Relaxed structures: CO2

Biaxial strain was applied to CO2 in the (001) plane. Positive strain is tensile. The atoms and the rest of the lattice relaxed, so that the only stress is the imposed one.

CO2 (C2), -1.5% biaxial strain in the (001) plane, relaxed in PBEsol (VASP):
12
Lattice="0.8387 1.3832 3.6886 -5.7553 0.0001 0.0047 2.6595 -5.104 0.0043" pbc="T T T"
C -1.883 -2.312 0.421
O -2.607 -1.166 0.79
O 0.877 -1.954 0.881
O -1.375 -2.942 1.566
C -3.735 -1.511 1.567
O -3.871 -0.292 2.248
O 2.236 -2.671 2.338
C -2.168 -2.783 2.712
O -0.059 -0.653 3.197
O -2.001 -1.616 3.411
C 1.185 -0.058 3.406
O -4.617 1.32 3.62

CO2 (C2), -3% biaxial strain in the (001) plane, relaxed in PBEsol (VASP):
{"group": "C2", "cell": {"a": 5.879, "b": 9.692, "c": 4.049, "beta": 112.88}, "sites": [["C", "2a", 0, 0.9512, 0], ["C", "2b", 0, 0.0991, 0.5], ["C", "4c", 0.1296, 0.3028, 0.8085], ["O", "2a", 0, 0.2534, 0], ["O", "2b", 0, 0.3812, 0.5], ["O", "4c", 0.1134, 0.0236, 0.3131], ["O", "4c", 0.1804, 0.8745, 0.9434], ["O", "4c", 0.207, 0.1794, 0.7061]]}

CO2 (C2), -4.5% biaxial strain in the (001) plane, relaxed in PBEsol (VASP):
{"group": "C2", "cell": {"a": 5.788, "b": 9.542, "c": 4.072, "beta": 112.12}, "sites": [["C", "2a", 0, 0.9521, 0], ["C", "2b", 0, 0.0985, 0.5], ["C", "4c", 0.1289, 0.3028, 0.8066], ["O", "2a", 0, 0.2508, 0], ["O", "2b", 0, 0.3824, 0.5], ["O", "4c", 0.1141, 0.0235, 0.3112], ["O", "4c", 0.1833, 0.8753, 0.9443], ["O", "4c", 0.2098, 0.1792, 0.7022]]}

CO2 (C2), -4.5% biaxial strain in the (001) plane, other dimensions held, relaxed in PBEsol (VASP):
{"group": "C2", "cell": {"a": 5.788, "b": 9.542, "c": 3.978, "beta": 113.3}, "sites": [["C", "2a", 0, 0.4096, 0], ["C", "2b", 0, 0.2622, 0.5], ["C", "4c", 0.1316, 0.6138, 0.3125], ["O", "2a", 0, 0.6939, 0], ["O", "2b", 0, 0.5621, 0.5], ["O", "4c", 0.1192, 0.3352, 0.8157], ["O", "4c", 0.1778, 0.1858, 0.4315], ["O", "4c", 0.2126, 0.4902, 0.2104]]}
